Computed properties of NaCuSn (P63/mmc)

The starting structure is that of LaCuSi (P6_3/mmc), with Si replaced by Sn and La replaced by Na.

PBE: plane-wave DFT (GPAW), gave the structure
SevenNet-0: machine-learned potential, relaxed for itself

Computing times, on virtual CPUs of a shared server
Method | k-points | One run
PBE (GPAW) | 10×10×6 | 2.3 min on 2 CPUs
TPSS (VASP) | 10×10×6 | not given
SevenNet-0 | n/a | under 1 s on 1 CPU
One run is the wall time to compute the 6-atom cell from scratch, at fixed geometry with those k-points, plus any analysis of its bands, orbitals and charges, which differs between methods.

A machine-learned potential finds that this structure, once disturbed, distorts and gains at least 48 meV per atom. The density of states is a broadened average over interpolated bands, and can be 20% or more from the value at the Fermi level itself.

data_NaCuSn
_symmetry_space_group_name_H-M 'P63/mmc'
_symmetry_Int_Tables_number 194
_cell_length_a 4.728
_cell_length_b 4.728
_cell_length_c 6.295
_cell_angle_alpha 90
_cell_angle_beta 90
_cell_angle_gamma 120
loop_
_atom_site_label
_atom_site_fract_x
_atom_site_fract_y
_atom_site_fract_z
Na1 0 0 0
Cu1 0.6667 0.3333 0.25
Sn1 0.3333 0.6667 0.25

At 0 K, SevenNet-0 finds a vibration that is very soft or unstable.

Property | PBE | SevenNet-0
Formation energy (eV/atom) | −0.027 | −0.045
Volume per atom (Å³) | 20.31 | 19.74
Bulk modulus (GPa) | n/a | 61
Density of states at E_F (states/eV per atom) | 0.37 | n/a

It has no band gap in PBE, and the states at the Fermi level are mainly Sn p and Cu d.